Monoclinic Sn4S2Te5Se from first principles

This crystal was derived from Sn2SSe3 (P2/m; itself made from SnSe2 by substitution) by replacing 83.3% of the Se by Te in an ordered pattern.

Method
VASP relaxed the cell in PBE+D3(BJ), with PBE PAW potentials (S, Se, Sn_d, Te), a 450 eV cutoff, Gaussian smearing of 0.1 eV. That geometry also served for LAK (VASP).

Computing times, on virtual CPUs of a shared server
Method | k-points | One run
PBE+D3(BJ) (VASP) | 5×8×3 | 3.9 min on 2 CPUs
LAK (VASP) | 5×8×3 | 8.3 min on 4 CPUs
One run is the wall time to compute the 12-atom cell from scratch, at fixed geometry with those k-points, plus any analysis of its bands, orbitals and charges, which differs between methods.

The density of states is a broadened average over interpolated bands, and can be 20% or more from the value at the Fermi level itself. The formation energy's elemental references include the S8 molecule.

Structure
data_Sn4S2Te5Se
_symmetry_space_group_name_H-M 'Pm'
_symmetry_Int_Tables_number 6
_cell_length_a 7.014
_cell_length_b 4.05
_cell_length_c 11.589
_cell_angle_alpha 90
_cell_angle_beta 91.33
_cell_angle_gamma 90
loop_
_atom_site_label
_atom_site_fract_x
_atom_site_fract_y
_atom_site_fract_z
S1 0.6683 0 0.1178
S2 0.3251 0 0.8815
Se1 0.6761 0 0.6422
Te1 0.8195 0.5 0.8419
Te2 0.8207 0.5 0.3456
Te3 0.1746 0.5 0.659
Te4 0.1643 0.5 0.158
Te5 0.3478 0 0.3466
Sn1 0.9936 0 0.9954
Sn2 0.0042 0 0.4979
Sn3 0.4952 0.5 0.0014
Sn4 0.5105 0.5 0.5126

Properties
Formation energy (eV/atom): PBE+D3(BJ) gives −0.214
Volume per atom (Å³): PBE+D3(BJ) gives 27.43
Density of states within 0.4 eV of E_F (states/eV per atom): PBE+D3(BJ) gives 0.48, LAK gives 0.35

It has no band gap in PBE+D3(BJ).

Stability
Its PBE+D3(BJ) energy of mixing from Sn2SSe3 and Sn2STe3 in the P2/m structure is +9 meV/atom.